Relaxed structures: LaSb5O12

Biaxial strain was applied to LaSb5O12 in the (0001) plane. Positive strain is tensile. The atoms and the rest of the lattice relaxed, so that the only stress is the imposed one.

LaSb5O12 (R-3m), -2.4% biaxial strain in the (0001) plane, relaxed in PBEsol (Quantum ESPRESSO):
{"group": "R-3m", "cell": {"a": 7.145, "c": 16.785}, "sites": [["La", "3b", 0, 0, 0.5], ["O", "18h", 0.0676, 0.5338, 0.8833], ["O", "18h", 0.0754, 0.5377, 0.2975], ["Sb", "6c", 0, 0, 0.1506], ["Sb", "9e", 0, 0.5, 0]]}

LaSb5O12 (R-3m), -1.2% biaxial strain in the (0001) plane, relaxed in PBEsol (Quantum ESPRESSO):
{"group": "R-3m", "cell": {"a": 7.233, "c": 16.636}, "sites": [["La", "3b", 0, 0, 0.5], ["O", "18h", 0.0679, 0.5339, 0.8827], ["O", "18h", 0.0785, 0.5392, 0.298], ["Sb", "6c", 0, 0, 0.1506], ["Sb", "9e", 0, 0.5, 0]]}

LaSb5O12 (R-3m), +1.2% biaxial strain in the (0001) plane, relaxed in PBEsol (Quantum ESPRESSO):
{"group": "R-3m", "cell": {"a": 7.408, "c": 16.367}, "sites": [["La", "3b", 0, 0, 0.5], ["O", "18h", 0.0687, 0.5344, 0.8815], ["O", "18h", 0.0843, 0.5422, 0.2987], ["Sb", "6c", 0, 0, 0.1508], ["Sb", "9e", 0, 0.5, 0]]}

LaSb5O12 (R-3m), +2.4% biaxial strain in the (0001) plane, relaxed in PBEsol (Quantum ESPRESSO):
{"group": "R-3m", "cell": {"a": 7.496, "c": 16.247}, "sites": [["La", "3b", 0, 0, 0.5], ["O", "18h", 0.0693, 0.5346, 0.881], ["O", "18h", 0.0871, 0.5436, 0.299], ["Sb", "6c", 0, 0, 0.151], ["Sb", "9e", 0, 0.5, 0]]}

LaSb5O12 (R-3m), +2.4% biaxial strain in the (0001) plane, other dimensions held, relaxed in PBEsol (Quantum ESPRESSO):
{"group": "R-3m", "cell": {"a": 7.496, "c": 16.496}, "sites": [["La", "3b", 0, 0, 0.5], ["O", "18h", 0.0688, 0.5344, 0.8823], ["O", "18h", 0.0875, 0.5438, 0.299], ["Sb", "6c", 0, 0, 0.1536], ["Sb", "9e", 0, 0.5, 0]]}
